Relaxed structures: ScAuSn

In ScAuSn, every Sn atom was replaced by Si or Ge. Each began in the structure of ScAuSn, and the atoms and the lattice relaxed within its symmetry.

ScAuSi (F-43m), relaxed in LDA (GPAW):
{"group": "F-43m", "cell": {"a": 6.072}, "sites": [["Au", "4c", 0.25, 0.25, 0.25], ["Sc", "4b", 0, 0, 0.5], ["Si", "4a", 0, 0, 0]]}

ScAuGe (F-43m), held on the lattice of ScAuSn, relaxed in LDA (GPAW):
{"group": "F-43m", "cell": {"a": 6.357}, "sites": [["Au", "4c", 0.25, 0.25, 0.25], ["Ge", "4a", 0, 0, 0], ["Sc", "4b", 0, 0, 0.5]]}
